Relaxed structures: Mg8S6SeTe

The amount of Al in Mg8S6SeTe was varied, by putting it in place of one Mg atom (site 6 of 8) in cells of 32 and 16 atoms. In each cell the atoms and the lattice relaxed.

Al substituting for Mg (site 6 of 8) in Mg8S6SeTe (Cm), 6.25% Al, relaxed in PBEsol (VASP):
32
Lattice="-1.8128 -4.1181 6.8753 1.8142 -4.1078 -6.8687 11.8308 2.0489 6.8216" pbc="T T T"
Mg 1.97 -4.092 -6.564
Mg 3.662 -4.106 -1.484
S 9.58 -2.067 -1.122
Se 6.125 -4.123 -0.825
Mg 0.156 -4.136 0.297
S 2.576 -4.184 0.783
Mg 9.771 -2.06 1.37
Mg 6.316 -4.111 1.718
Mg 6.325 -0.005 1.724
Al 2.901 -6.16 1.983
Mg 2.987 -2.059 2.031
S 12.174 -2.074 2.04
S 8.704 -4.129 2.3
S 5.16 -6.169 2.601
S 5.349 -2.058 2.653
Mg -0.792 -6.179 3.201
Mg -0.804 -2.056 3.254
S 1.598 -6.174 3.932
S 1.524 -2.065 4.033
Mg 8.718 -4.12 4.779
Mg 8.783 -0.002 4.783
Mg 5.423 -6.179 5.084
Mg 5.489 -2.054 5.092
Mg 1.865 -4.123 5.395
Te 11.363 -4.13 5.481
Te 11.461 -0.008 5.48
S 7.82 -2.051 5.779
Se 4.328 -4.105 6.051
S 0.765 -4.043 7.667
Mg 7.993 -2.064 8.255
S 10.386 -2.06 8.92
S 6.905 -4.108 9.178

Al substituting for Mg (site 6 of 8) in Mg8S6SeTe (Cm), 12.5% Al, relaxed in PBEsol (VASP):
16
Lattice="0 4.2465 0 -1.719 0 6.733 11.6178 -2.1232 6.7928" pbc="T T T"
Mg 0.18 0 0.352
Al 2.83 2.123 1.849
Mg -0.742 2.123 3.15
S 1.619 2.123 3.905
Mg 5.364 2.123 4.988
Mg 1.864 0 5.277
S 7.687 2.123 5.714
Se 4.321 0 5.901
S 0.862 0 7.605
Mg 7.822 2.123 8.194
Mg 4.398 0 8.446
S 10.192 2.123 8.939
S 6.784 0 9.065
S 3.37 2.123 9.268
Mg 6.878 0 11.537
Te 9.524 0 12.302
